Relaxed structures: TaMo2Se6

In TaMo2Se6, a fraction x of the Se atoms was replaced by S. Every composition used one cell of 9 atoms with 6 of these sites, and the atoms and the lattice relaxed.

TaMo2Se4S2 (Cm), relaxed in rev-vdW-DF2 (VASP):
{"group": "Cm", "cell": {"a": 17.218, "b": 3.321, "c": 6.565, "beta": 106.96}, "sites": [["Mo", "2a", 0.2783, 0.5, 0.998], ["Mo", "2a", 0.4444, 0, 0.0018], ["S", "2a", 0.0267, 0.5, 0.7575], ["S", "2a", 0.2499, 0, 0.2366], ["Se", "2a", 0.0854, 0.5, 0.2757], ["Se", "2a", 0.1935, 0, 0.7281], ["Se", "2a", 0.3607, 0.5, 0.7347], ["Se", "2a", 0.4178, 0.5, 0.2664], ["Ta", "2a", 0.1097, 0, 0.9982]]}

TaMo2Se3S3 (Cm), relaxed in rev-vdW-DF2 (VASP):
{"group": "Cm", "cell": {"a": 17.109, "b": 3.297, "c": 6.52, "beta": 106.07}, "sites": [["Mo", "2a", 0.0568, 0.5, 0.9964], ["Mo", "2a", 0.2198, 0, 0.9964], ["S", "2a", 0.1361, 0, 0.2358], ["S", "2a", 0.2509, 0.5, 0.757], ["S", "2a", 0.4196, 0, 0.7533], ["Se", "2a", 0.0818, 0, 0.7245], ["Se", "2a", 0.3032, 0.5, 0.2698], ["Se", "2a", 0.4761, 0, 0.2729], ["Ta", "2a", 0.3895, 0.5, 0.997]]}

TaMo2SeS5 (Cm), relaxed in r2SCAN+D3(BJ) (VASP):
{"group": "Cm", "cell": {"a": 16.926, "b": 3.257, "c": 6.373, "beta": 107.01}, "sites": [["Mo", "2a", 0.2782, 0.5, 0.9966], ["Mo", "2a", 0.444, 0, 0.997], ["S", "2a", 0.0254, 0.5, 0.7415], ["S", "2a", 0.0824, 0.5, 0.2506], ["S", "2a", 0.1961, 0, 0.7452], ["S", "2a", 0.2503, 0, 0.2466], ["S", "2a", 0.3615, 0.5, 0.752], ["Se", "2a", 0.4192, 0.5, 0.273], ["Ta", "2a", 0.1093, 0, 0.9945]]}

TaMo2SeS5 (Cm), relaxed in rev-vdW-DF2 (VASP):
{"group": "Cm", "cell": {"a": 16.904, "b": 3.255, "c": 6.356, "beta": 107.1}, "sites": [["Mo", "2a", 0.0561, 0.5, 0.0035], ["Mo", "2a", 0.2219, 0, 0.0035], ["S", "2a", 0.139, 0, 0.2518], ["S", "2a", 0.2492, 0.5, 0.7497], ["S", "2a", 0.3044, 0.5, 0.2584], ["S", "2a", 0.4172, 0, 0.7457], ["S", "2a", 0.4751, 0, 0.262], ["Se", "2a", 0.0802, 0, 0.723], ["Ta", "2a", 0.3905, 0.5, 0.0054]]}

TaMo2S6 (Cm), relaxed in rev-vdW-DF2 (VASP):
{"group": "Cm", "cell": {"a": 16.799, "b": 3.232, "c": 6.292, "beta": 107.33}, "sites": [["Mo", "2a", 0.057, 0.5, 0.0005], ["Mo", "2a", 0.22, 0, 0.0003], ["S", "2a", 0.0821, 0, 0.7432], ["S", "2a", 0.1395, 0, 0.2576], ["S", "2a", 0.2471, 0.5, 0.7428], ["S", "2a", 0.3044, 0.5, 0.2575], ["S", "2a", 0.4174, 0, 0.738], ["S", "2a", 0.4759, 0, 0.2622], ["Ta", "2a", 0.3902, 0.5, 0.0008]]}
